Relaxed structures: BaZrO3

In BaZrO3, one Zr atom in 7 was replaced by Rh or Ce. All runs used one cell of 35 atoms, in which the atoms and the lattice relaxed.

BaZrO3 (Pm-3m), relaxed in GAM (VASP):
{"group": "Pm-3m", "cell": {"a": 4.246}, "sites": [["Ba", "1a", 0, 0, 0], ["O", "3c", 0, 0.5, 0.5], ["Zr", "1b", 0.5, 0.5, 0.5]]}

Rh substituting for Zr in BaZrO3 (Pm-3m), 1 in 7, spin-polarized, relaxed in HSE06 (VASP):
{"group": "R-3", "cell": {"a": 15.562, "c": 7.219}, "sites": [["Ba", "3b", 0, 0, 0.5], ["Ba", "18f", 0.0466, 0.8128, 0.1645], ["O", "9d", 0, 0.5, 0.5], ["O", "18f", 0.0229, 0.9078, 0.838], ["O", "18f", 0.0238, 0.4057, 0.8295], ["O", "18f", 0.0712, 0.2131, 0.5004], ["Rh", "3a", 0, 0, 0], ["Zr", "18f", 0.0468, 0.8098, 0.6683]]}

Rh substituting for Zr in BaZrO3 (Pm-3m), 1 in 7, spin-polarized, relaxed in PBEsol (VASP):
{"group": "R-3", "cell": {"a": 15.52, "c": 7.191}, "sites": [["Ba", "3b", 0, 0, 0.5], ["Ba", "18f", 0.0468, 0.8119, 0.1652], ["O", "9d", 0, 0.5, 0.5], ["O", "18f", 0.0229, 0.9075, 0.8389], ["O", "18f", 0.0234, 0.4054, 0.829], ["O", "18f", 0.0714, 0.2132, 0.5004], ["Rh", "3a", 0, 0, 0], ["Zr", "18f", 0.0465, 0.8101, 0.6696]]}

Rh substituting for Zr in BaZrO3 (Pm-3m), 1 in 7, spin-polarized, relaxed in r2SCAN (VASP):
{"group": "R-3", "cell": {"a": 15.615, "c": 7.244}, "sites": [["Ba", "3b", 0, 0, 0.5], ["Ba", "18f", 0.0466, 0.8126, 0.1646], ["O", "9d", 0, 0.5, 0.5], ["O", "18f", 0.023, 0.9075, 0.8374], ["O", "18f", 0.0236, 0.4055, 0.8296], ["O", "18f", 0.0713, 0.2132, 0.5003], ["Rh", "3a", 0, 0, 0], ["Zr", "18f", 0.0468, 0.8098, 0.6682]]}

Rh substituting for Zr in BaZrO3 (Pm-3m), 1 in 7, spin-polarized, relaxed in GAM (VASP):
{"group": "R-3", "cell": {"a": 15.797, "c": 7.32}, "sites": [["Ba", "3b", 0, 0, 0.5], ["Ba", "18f", 0.0464, 0.8135, 0.1637], ["O", "9d", 0, 0.5, 0.5], ["O", "18f", 0.0233, 0.9063, 0.8364], ["O", "18f", 0.0236, 0.4052, 0.8303], ["O", "18f", 0.0715, 0.2136, 0.4999], ["Rh", "3a", 0, 0, 0], ["Zr", "18f", 0.0475, 0.8091, 0.6656]]}

Ce substituting for Zr in BaZrO3 (Pm-3m), 1 in 7, relaxed in HSE06 (VASP):
{"group": "R-3", "cell": {"a": 15.808, "c": 7.323}, "sites": [["Ba", "3b", 0, 0, 0.5], ["Ba", "18f", 0.0481, 0.8079, 0.1683], ["Ce", "3a", 0, 0, 0], ["O", "9d", 0, 0.5, 0.5], ["O", "18f", 0.0233, 0.403, 0.8371], ["O", "18f", 0.0234, 0.9005, 0.8249], ["O", "18f", 0.0722, 0.2165, 0.4998], ["Zr", "18f", 0.0488, 0.8086, 0.6632]]}

Ce substituting for Zr in BaZrO3 (Pm-3m), 1 in 7, relaxed in PBEsol (VASP):
{"group": "R-3", "cell": {"a": 15.768, "c": 7.305}, "sites": [["Ba", "3b", 0, 0, 0.5], ["Ba", "18f", 0.0481, 0.8081, 0.1682], ["Ce", "3a", 0, 0, 0], ["O", "9d", 0, 0.5, 0.5], ["O", "18f", 0.0222, 0.8996, 0.8243], ["O", "18f", 0.0231, 0.4026, 0.8379], ["O", "18f", 0.0722, 0.2166, 0.5002], ["Zr", "18f", 0.0489, 0.8085, 0.6626]]}

Ce substituting for Zr in BaZrO3 (Pm-3m), 1 in 7, relaxed in r2SCAN (VASP):
{"group": "R-3", "cell": {"a": 15.86, "c": 7.347}, "sites": [["Ba", "3b", 0, 0, 0.5], ["Ba", "18f", 0.048, 0.8082, 0.1679], ["Ce", "3a", 0, 0, 0], ["O", "9d", 0, 0.5, 0.5], ["O", "18f", 0.0233, 0.9001, 0.8245], ["O", "18f", 0.0234, 0.403, 0.8373], ["O", "18f", 0.0722, 0.2165, 0.4999], ["Zr", "18f", 0.0489, 0.8084, 0.6627]]}

Ce substituting for Zr in BaZrO3 (Pm-3m), 1 in 7, relaxed in GAM (VASP):
{"group": "R-3", "cell": {"a": 16.024, "c": 7.423}, "sites": [["Ba", "3b", 0, 0, 0.5], ["Ba", "18f", 0.0481, 0.8079, 0.1683], ["Ce", "3a", 0, 0, 0], ["O", "9d", 0, 0.5, 0.5], ["O", "18f", 0.023, 0.4027, 0.8371], ["O", "18f", 0.0231, 0.8995, 0.8235], ["O", "18f", 0.0726, 0.2168, 0.5], ["Zr", "18f", 0.049, 0.8085, 0.6628]]}
